Computed properties of InAlBN3 (Cmcm)

InAlBN3 was derived from GaAlBN3 (Cmcm; itself made from BN by substitution) by replacing Ga by In.

Method
We optimised the atoms and lattice with plane-wave rev-vdW-DF2 in VASP, keeping the symmetry. We then ran the hybrid PBE0@PBE (GPAW) and r2SCAN+rVV10 (VASP) on the result.

Computing times, on virtual CPUs of a shared server
Method | k-points | One run
rev-vdW-DF2 (VASP) | 8×8×5 | not given
r2SCAN+rVV10 (VASP) | 8×8×5 | not given
PBE0@PBE (GPAW) | 5×5×3 | 15 min on 4 CPUs
One run is the wall time to compute the 12-atom cell from scratch, at fixed geometry with those k-points, plus any analysis of its bands, orbitals and charges, which differs between methods.

A machine-learned potential finds that this structure, once disturbed, distorts and gains at least 206 meV per atom.

Structure
data_InAlBN3
_symmetry_space_group_name_H-M 'Cmcm'
_symmetry_Int_Tables_number 63
_cell_length_a 2.953
_cell_length_b 16.896
_cell_length_c 5.338
_cell_angle_alpha 90
_cell_angle_beta 90
_cell_angle_gamma 90
loop_
_atom_site_label
_atom_site_fract_x
_atom_site_fract_y
_atom_site_fract_z
B1 0 0.2954 0.25
N1 0 0.3814 0.25
N2 0 0.0508 0.25
N3 0 0.2417 0.75
Al1 0 0.0547 0.75
In1 0 0.6351 0.25

Al has 3 N at 1.78 to 1.83 Å; In has 3 N at 2.05 to 2.08 Å; B has 3 N at 1.45 to 1.60 Å.

Properties
Property | rev-vdW-DF2 | PBE0@PBE | r2SCAN+rVV10
Band gap (eV) | 1.20 | 2.97 | 1.54
Formation energy (eV/atom) | −0.428 | n/a | n/a
Volume per atom (Å³) | 11.10 | n/a | n/a
Harmonic-mean electron mass (m_e) | 0.307 | n/a | 0.316
Harmonic-mean hole mass (m_e) | 0.90 | n/a | 0.89

In rev-vdW-DF2 the valence edge is mainly N p.